Relaxed structures: Cu3AsTe4

Shear strain was applied to Cu3AsTe4 between [110] and [001]. The strain is the decrease of the right angle between them, in hundredths of a radian. Indices refer to the conventional cell of the ordered crystal (I-42m). Only the atoms relaxed in the strained cells.

Cu3AsTe4 (I-42m), relaxed in PBEsol (GPAW):
{"group": "I-42m", "cell": {"a": 5.936, "c": 11.736}, "sites": [["As", "2b", 0, 0, 0.5], ["Cu", "2a", 0, 0, 0], ["Cu", "4d", 0, 0.5, 0.25], ["Te", "8i", 0.2382, 0.2382, 0.8676]]}

Cu3AsTe4 (I-42m), relaxed in optB88-vdW (SIESTA):
{"group": "I-42m", "cell": {"a": 6.114, "c": 12.111}, "sites": [["As", "2b", 0, 0, 0.5], ["Cu", "2a", 0, 0, 0], ["Cu", "4d", 0, 0.5, 0.25], ["Te", "8i", 0.2386, 0.2386, 0.8681]]}

Cu3AsTe4 (I-42m), +1.5% shear strain between [110] and [001], relaxed in r2SCAN (VASP):
{"group": "Cm", "cell": {"a": 8.461, "b": 8.461, "c": 7.227, "beta": 124.97}, "sites": [["As", "2a", 0.4993, 0, 0.0001], ["Cu", "2a", 0.4988, 0.5, 0], ["Cu", "4b", 0.4992, 0.2497, 0.5], ["Te", "2a", 0.1088, 0, 0.7361], ["Te", "2a", 0.1289, 0.5, 0.7368], ["Te", "4b", 0.1329, 0.2401, 0.2635]]}

Cu3AsTe4 (I-42m), +1.5% shear strain between [110] and [001], relaxed in PBEsol (GPAW):
{"group": "Cm", "cell": {"a": 8.395, "b": 8.395, "c": 7.164, "beta": 125.01}, "sites": [["As", "2a", 0.4994, 0, 0.0001], ["Cu", "2a", 0.4987, 0.5, 0], ["Cu", "4b", 0.499, 0.2497, 0.5], ["Te", "2a", 0.1063, 0, 0.7348], ["Te", "2a", 0.1303, 0.5, 0.7354], ["Te", "4b", 0.1336, 0.2381, 0.2649]]}

Cu3AsTe4 (I-42m), +1.5% shear strain between [110] and [001], relaxed in optB88-vdW (SIESTA):
{"group": "Cm", "cell": {"a": 8.646, "b": 8.646, "c": 7.388, "beta": 124.95}, "sites": [["As", "2a", 0.4997, 0, 0.0002], ["Cu", "2a", 0.4986, 0.5, 0.9999], ["Cu", "4b", 0.4989, 0.2497, 0.5], ["Te", "2a", 0.1075, 0, 0.7358], ["Te", "2a", 0.1304, 0.5, 0.7366], ["Te", "4b", 0.133, 0.2385, 0.2638]]}

Cu3AsTe4 (I-42m), +3% shear strain between [110] and [001], relaxed in r2SCAN (VASP):
{"group": "Cm", "cell": {"a": 8.462, "b": 8.461, "c": 7.175, "beta": 124.4}, "sites": [["As", "2a", 0.4988, 0, 0.0002], ["Cu", "2a", 0.4976, 0.5, 0], ["Cu", "4b", 0.4983, 0.2494, 0.5], ["Te", "2a", 0.1092, 0, 0.7356], ["Te", "2a", 0.1298, 0.5, 0.7372], ["Te", "4b", 0.1341, 0.2401, 0.2635]]}

Cu3AsTe4 (I-42m), +3% shear strain between [110] and [001], relaxed in PBEsol (GPAW):
{"group": "Cm", "cell": {"a": 8.396, "b": 8.395, "c": 7.113, "beta": 124.43}, "sites": [["As", "2a", 0.4989, 0, 0.0002], ["Cu", "2a", 0.4974, 0.5, 0], ["Cu", "4b", 0.4981, 0.2493, 0.5], ["Te", "2a", 0.1069, 0, 0.7343], ["Te", "2a", 0.1313, 0.5, 0.7357], ["Te", "4b", 0.1347, 0.2381, 0.2648]]}

Cu3AsTe4 (I-42m), +3% shear strain between [110] and [001], relaxed in optB88-vdW (SIESTA):
{"group": "Cm", "cell": {"a": 8.647, "b": 8.646, "c": 7.335, "beta": 124.38}, "sites": [["As", "2a", 0.499, 0, 0.0003], ["Cu", "2a", 0.497, 0.5, 0], ["Cu", "4b", 0.4981, 0.2494, 0.5], ["Te", "2a", 0.1076, 0, 0.7354], ["Te", "2a", 0.1312, 0.5, 0.7365], ["Te", "4b", 0.1345, 0.2385, 0.2639]]}

Cu3AsTe4 (I-42m), +4.5% shear strain between [110] and [001], relaxed in r2SCAN (VASP):
{"group": "Cm", "cell": {"a": 8.463, "b": 8.461, "c": 7.124, "beta": 123.82}, "sites": [["As", "2a", 0.4986, 0, 0.0005], ["Cu", "2a", 0.4964, 0.5, 0.9999], ["Cu", "4b", 0.4971, 0.2492, 0.5001], ["Te", "2a", 0.11, 0, 0.7353], ["Te", "2a", 0.1308, 0.5, 0.7372], ["Te", "4b", 0.135, 0.24, 0.2634]]}

Cu3AsTe4 (I-42m), +4.5% shear strain between [110] and [001], relaxed in PBEsol (GPAW):
{"group": "Cm", "cell": {"a": 8.397, "b": 8.395, "c": 7.061, "beta": 123.86}, "sites": [["As", "2a", 0.4986, 0, 0.0007], ["Cu", "2a", 0.4959, 0.5, 0.9998], ["Cu", "4b", 0.497, 0.249, 0.5001], ["Te", "2a", 0.1076, 0, 0.734], ["Te", "2a", 0.1321, 0.5, 0.7358], ["Te", "4b", 0.1359, 0.2379, 0.2648]]}

Cu3AsTe4 (I-42m), +4.5% shear strain between [110] and [001], relaxed in optB88-vdW (SIESTA):
{"group": "Cm", "cell": {"a": 8.648, "b": 8.646, "c": 7.283, "beta": 123.8}, "sites": [["As", "2a", 0.4984, 0, 0.0006], ["Cu", "2a", 0.4954, 0.5, 0.0001], ["Cu", "4b", 0.4972, 0.2492, 0.5], ["Te", "2a", 0.1082, 0, 0.7351], ["Te", "2a", 0.1322, 0.5, 0.7368], ["Te", "4b", 0.1357, 0.2384, 0.2637]]}
